Relaxed structures: TiWO5

In TiWO5, every Ti atom was replaced by Zr or Nb. Each began in the structure of TiWO5, and the atoms and the lattice relaxed within its symmetry.

ZrWO5 (I4mm), held on the lattice of TiWO5, relaxed in PBE:
{"group": "I4mm", "cell": {"a": 5.163, "c": 9.282}, "sites": [["O", "2a", 0, 0, 0.9939], ["O", "8c", 0.2398, 0.2398, 0.7503], ["W", "2a", 0, 0, 0.8034], ["Zr", "2a", 0, 0, 0.2016]]}
